Tetragonal Pt4Cd4Bi from first principles

Pt4Cd4Bi was built from Pd4Au4Bi (I4/mmm) by replacing Au by Cd, then replacing Pd by Pt.

r2SCAN: meta-GGA DFT (our DFT code), gave the structure
PBEsol: plane-wave DFT (our DFT code), relaxed for itself
HISS: hybrid DFT (our DFT code), at the r2SCAN geometry

Computing times, on virtual CPUs of a shared AMD EPYC server
Method | k-points | One run
r2SCAN (our DFT code) | 9×9×9 | 2.2 min on 2 CPUs
r2SCAN (VASP) | 9×9×9 | not given
PBEsol (our DFT code) | 9×9×9 | 69 s on 1 CPU
HSE06 (our DFT code) | 9×9×9 | 80 s on 16 CPUs
HISS (our DFT code) | 9×9×9 | 1.9 min on 16 CPUs
One run is the wall time to compute the 9-atom cell from scratch, at fixed geometry with those k-points, plus any analysis of its bands, orbitals and charges, which differs between methods.

HISS tends to make a metal's bands too wide and its moments too large, so a GGA is often nearer to measurement. HISS is a doubly range-separated hybrid on PBE, with exact exchange only at middle range. The density of states is a broadened average over interpolated bands, and can be 20% or more from the value at the Fermi level itself.

Property | Method and value
Formation energy (eV/atom) | r2SCAN gives −0.146, PBEsol gives −0.113
Volume per atom (Å³) | r2SCAN gives 18.49, PBEsol gives 18.02
Bulk modulus (GPa) | PBEsol gives 128
Density of states at E_F (states/eV per atom) | r2SCAN gives 0.41, PBEsol gives 0.43, HISS gives 0.33
Shear modulus (GPa) | PBEsol gives 23
Debye temperature from elasticity (K) | PBEsol gives 160
Highest phonon at Γ (cm⁻¹) | PBEsol gives 151

It has no band gap in r2SCAN. It has none in HSE06 or HISS either. The machine-learned potential PET-OMat-S has no result, as it relaxes the crystal to another structure.

At 0 K, PBEsol finds no imaginary vibration at the zone centre.

The crystal is tetragonal, I4/mmm (No. 139), with a = 9.203 Å, c = 3.930 Å. Its sites are Pt 8h (0.326, 0.326, 0); Cd 8i (0, 0.328, 0); Bi 2a (0, 0, 0).